Relaxed structures: Mn5Al8

In Mn5Al8, one Mn atom in 10 (next to 7 Al and 5 Mn) was replaced by Cu or Mo. All runs used one cell of 26 atoms, in which the atoms and the lattice relaxed.

Mn5Al8 (R3m), spin-polarized, relaxed in r2SCAN+rVV10:
{"group": "R3m", "cell": {"a": 12.865, "c": 7.859}, "sites": [["Al", "3a", 0, 0, 0.5389], ["Al", "9b", 0.0992, 0.5496, 0.1215], ["Al", "9b", 0.1499, 0.075, 0.2637], ["Al", "9b", 0.2154, 0.4308, 0.2782], ["Al", "18c", 0.0047, 0.3739, 0.5186], ["Mn", "3a", 0, 0, 0.0138], ["Mn", "9b", 0.0779, 0.1558, 0.7725], ["Mn", "9b", 0.096, 0.548, 0.7579], ["Mn", "9b", 0.2157, 0.4314, 0.63]]}

Cu substituting for Mn (next to 7 Al and 5 Mn) in Mn5Al8 (R3m), 1 in 10, spin-polarized, relaxed in PBEsol (doubtful):
26
Lattice="0.0123 -0.0071 -7.6175 -6.2575 -3.6459 -2.5325 0.0287 7.2421 -2.5325" pbc="T T T"
Al -4.002 2.311 -9.673
Al -6.214 3.588 -9.166
Al -3.887 -0.611 -9.046
Al -1.415 3.672 -9.046
Mn -4.914 -2.842 -8.465
Mn 0.004 5.676 -8.465
Mn -2.145 1.238 -8.389
Mn -0.016 0.01 -7.58
Mn -2.125 -1.249 -7.235
Mn 0.019 2.465 -7.235
Al -4.884 2.82 -6.988
Al -3.804 0.461 -6.528
Al -2.301 3.064 -6.528
Al -4.023 -2.352 -6.073
Al 0.025 4.66 -6.073
Mn -1.314 0.759 -5.952
Mn -6.228 1.087 -5.85
Mn -4.055 4.85 -5.85
Cu -4.041 2.333 -4.688
Al -2.246 -1.282 -4.64
Al -0.013 2.586 -4.64
Al -6.248 -2.094 -4.461
Al -1.31 6.458 -4.461
Al -4.838 0.01 -3.963
Al -2.427 4.185 -3.963
Al -2.17 1.253 -3.498

Cu substituting for Mn (next to 7 Al and 5 Mn) in Mn5Al8 (R3m), 1 in 10, spin-polarized, relaxed in r2SCAN+rVV10:
26
Lattice="0.0334 -0.0193 -7.7545 -6.4299 -3.7424 -2.5666 0.0261 7.4397 -2.5666" pbc="T T T"
Mn -6.346 3.664 -12.844
Mn -6.387 -1.109 -10.024
Mn -2.233 6.086 -10.024
Al -4.124 2.381 -9.795
Al -6.381 3.684 -9.369
Al -3.971 -0.442 -9.348
Al -1.602 3.66 -9.348
Al -6.387 1.067 -8.571
Al -4.117 4.998 -8.571
Mn -4.768 -2.758 -8.489
Mn -2.211 1.276 -8.491
Mn 0.004 5.508 -8.489
Al -4.994 2.883 -7.071
Al -4.018 0.424 -6.729
Al -2.377 3.268 -6.729
Mn -1.562 0.902 -5.966
Al -2.269 -1.295 -4.652
Cu -4.146 2.394 -4.718
Al -0.013 2.612 -4.652
Al -6.408 -2.182 -4.558
Al -1.314 6.641 -4.558
Al -4.801 -0.046 -4.18
Al -2.36 4.181 -4.18
Al -2.255 1.302 -3.469
Mn -4.162 -2.425 -3.329
Mn 0.019 4.817 -3.329

Cu substituting for Mn (next to 7 Al and 5 Mn) in Mn5Al8 (R3m), 1 in 10, spin-polarized, relaxed in HSE06 (doubtful):
26
Lattice="0.0549 -0.0317 -8.1979 -6.5792 -3.803 -2.7025 0.0039 7.5993 -2.7025" pbc="T T T"
Mn -6.518 -1.109 -10.666
Mn -2.299 6.199 -10.666
Al -4.22 2.437 -10.345
Al -4.107 -0.331 -9.863
Al -1.767 3.722 -9.863
Al -6.537 3.774 -9.753
Mn -4.927 -2.831 -8.963
Al -6.521 1.111 -9.02
Al -4.223 5.092 -9.02
Mn -0.011 5.683 -8.963
Mn -2.292 1.323 -8.884
Al -5.01 2.892 -7.522
Al -4.163 0.299 -7.094
Al -2.34 3.456 -7.094
Mn -1.522 0.879 -6.318
Mn -6.569 3.792 -5.52
Al -2.301 -1.3 -4.908
Cu -4.312 2.49 -4.948
Al -0.025 2.643 -4.908
Al -4.756 0.008 -4.388
Al -2.385 4.115 -4.388
Al -2.318 1.338 -3.688
Mn -4.213 -2.446 -3.409
Mn 0.011 4.872 -3.409
Al -1.44 -0.841 -2.176
Al 0.009 1.667 -2.176

Mo substituting for Mn (next to 7 Al and 5 Mn) in Mn5Al8 (R3m), 1 in 10, spin-polarized, relaxed in r2SCAN (doubtful):
26
Lattice="-0.0189 0.0109 -7.9192 -6.4526 -3.7367 -2.65 0.0098 7.4565 -2.65" pbc="T T T"
Al -4.174 2.41 -10.128
Al -4.098 -0.5 -9.368
Al -1.616 3.799 -9.368
Al -6.439 1.109 -8.929
Al -4.18 5.022 -8.929
Mn -5.008 -2.858 -8.779
Mn -0.029 5.767 -8.779
Mn -2.269 1.31 -8.671
Mn -2.289 -1.307 -7.622
Mn -0.013 2.636 -7.622
Al -5.006 2.89 -7.418
Al -4.009 0.393 -6.751
Al -2.345 3.276 -6.751
Mn -1.509 0.871 -6.121
Mo -4.125 2.382 -4.992
Al -2.303 -1.32 -4.837
Al -0.008 2.655 -4.837
Al -0.011 0.007 -4.265
Al -4.849 0.033 -4.089
Al -2.453 4.183 -4.089
Al -2.246 1.297 -3.578
Mn -4.219 -2.403 -3.417
Mn -0.029 4.855 -3.417
Al -1.443 -0.83 -2.108
Al -0.003 1.664 -2.108
Mn -0.002 0.001 -0.051

Mo substituting for Mn (next to 7 Al and 5 Mn) in Mn5Al8 (R3m), 1 in 10, spin-polarized, relaxed in PBEsol:
26
Lattice="-0.0257 0.0148 -7.6804 -6.2822 -3.6413 -2.5741 0.0123 7.2612 -2.5741" pbc="T T T"
Al -4.045 2.336 -9.766
Al -3.943 -0.604 -9.112
Al -1.449 3.717 -9.112
Mn -4.987 -2.854 -8.561
Mn -0.022 5.746 -8.561
Mn -2.183 1.26 -8.479
Mn -0.063 0.036 -7.665
Mn -2.146 -1.216 -7.288
Mn -0.02 2.466 -7.288
Al -4.927 2.844 -7.18
Al -3.832 0.48 -6.595
Al -2.332 3.079 -6.595
Al -4.065 -2.324 -6.175
Al -0.02 4.683 -6.175
Mn -1.375 0.794 -5.992
Mn -6.267 1.116 -5.939
Mn -4.1 4.87 -5.939
Mo -4.147 2.394 -4.772
Al -2.283 -1.279 -4.7
Al -0.034 2.616 -4.7
Al -6.275 -2.078 -4.519
Al -1.338 6.473 -4.519
Al -0.023 0.013 -4.147
Al -4.832 0.003 -3.959
Al -2.419 4.183 -3.959
Al -2.204 1.272 -3.496

Mo substituting for Mn (next to 7 Al and 5 Mn) in Mn5Al8 (R3m), 1 in 10, spin-polarized, relaxed in r2SCAN+rVV10 (doubtful):
26
Lattice="-0.0277 0.016 -7.9203 -6.4734 -3.7479 -2.6551 0.009 7.4801 -2.6551" pbc="T T T"
Mn -6.488 -1.123 -10.283
Mn -2.271 6.181 -10.283
Al -4.199 2.424 -10.153
Al -4.149 -0.479 -9.343
Al -1.66 3.833 -9.343
Mn -5.042 -2.888 -8.786
Mn -0.02 5.811 -8.786
Mn -2.331 1.346 -8.657
Al -6.472 -1.088 -7.515
Al -2.294 6.149 -7.515
Al -4.98 2.875 -7.448
Al -4.02 0.384 -6.734
Al -2.343 3.29 -6.734
Al -4.215 -2.416 -6.292
Al -0.015 4.858 -6.292
Mn -1.508 0.87 -6.129
Mo -4.174 2.41 -5.005
Al -0.023 0.014 -4.248
Al -4.824 0.041 -4.078
Al -2.448 4.157 -4.078
Al -2.263 1.307 -3.598
Mn -4.185 -2.387 -3.379
Mn -0.026 4.818 -3.379
Al -1.487 -0.85 -2.108
Al -0.007 1.713 -2.108
Mn -0.027 0.016 -0.175

Mo substituting for Mn (next to 7 Al and 5 Mn) in Mn5Al8 (R3m), 1 in 10, spin-polarized, relaxed in HSE06 (doubtful):
26
Lattice="-0.0271 0.0157 -7.8552 -6.7774 -3.8194 -2.6324 -0.0811 7.7791 -2.6324" pbc="T T T"
Mn -6.862 2.364 -11.395
Mn -5.478 4.76 -11.395
Mn -6.824 -1.11 -10.219
Mn -2.45 6.464 -10.219
Al -4.45 2.569 -10.105
Al -4.475 -0.431 -9.123
Al -1.864 4.091 -9.123
Mn -2.459 1.42 -8.619
Al -6.722 -1.061 -7.495
Al -4.955 2.861 -7.495
Al -2.443 6.352 -7.495
Al -4.125 0.369 -6.489
Al -2.382 3.388 -6.489
Al -4.447 -2.479 -6.25
Al -0.077 5.09 -6.25
Mn -1.457 0.841 -6.097
Mo -4.389 2.534 -4.992
Al -0.019 0.011 -3.977
Al -5.094 0.26 -3.889
Al -2.772 4.281 -3.889
Al -2.42 1.397 -3.63
Mn -4.379 -2.392 -3.362
Mn -0.118 4.989 -3.362
Al -1.911 -1.007 -2.251
Al -0.083 2.159 -2.251
Mn -0.005 0.003 -0.503
